Relaxed structures: Mg3Cd5Te8

The Mg and Cd atoms of Mg3Cd5Te8 were arranged in different patterns on the sites that they share. All patterns used one cell of 16 atoms with 8 of these sites, and the atoms and the lattice relaxed.

Mg3Cd5Te8 (Amm2), Amm2 order with 38% unlike pairs, relaxed in PBE (VASP):
{"group": "Amm2", "cell": {"a": 4.657, "b": 9.311, "c": 26.243}, "sites": [["Cd", "2a", 0, 0, 0.2487], ["Cd", "2a", 0, 0, 0.5007], ["Cd", "2a", 0, 0, 0.7477], ["Cd", "4e", 0.5, 0.2492, 0.8751], ["Mg", "2a", 0, 0, 0.0009], ["Mg", "4e", 0.5, 0.2479, 0.1239], ["Te", "2b", 0.5, 0, 0.0619], ["Te", "2b", 0.5, 0, 0.3121], ["Te", "2b", 0.5, 0, 0.5644], ["Te", "2b", 0.5, 0, 0.8111], ["Te", "4d", 0, 0.2468, 0.9387], ["Te", "4d", 0, 0.249, 0.1844]]}
